Relaxed structures: Ta2O5

Biaxial strain was applied to Ta2O5 in the (001) plane. Positive strain is tensile. The atoms and the rest of the lattice relaxed, so that the only stress is the imposed one.

Ta2O5 (Pmmn), -1.5% biaxial strain in the (001) plane, relaxed in PBE (Quantum ESPRESSO):
{"group": "Pmmn", "origin": 2, "cell": {"a": 3.813, "b": 12.93, "c": 3.937}, "sites": [["O", "2a", 0.25, 0.25, 0.9895], ["O", "4e", 0.25, 0.102, 0.4822], ["O", "4e", 0.25, 0.5649, 0.0046], ["Ta", "4e", 0.25, 0.1038, 0.9523]]}

Ta2O5 (Pmmn), -1.5% biaxial strain in the (001) plane, other dimensions held, relaxed in PBE (Quantum ESPRESSO):
{"group": "Pmmn", "origin": 2, "cell": {"a": 3.813, "b": 12.93, "c": 3.897}, "sites": [["O", "2a", 0.25, 0.25, 0.9924], ["O", "4e", 0.25, 0.1015, 0.4857], ["O", "4e", 0.25, 0.565, 0.0032], ["Ta", "4e", 0.25, 0.1039, 0.9649]]}
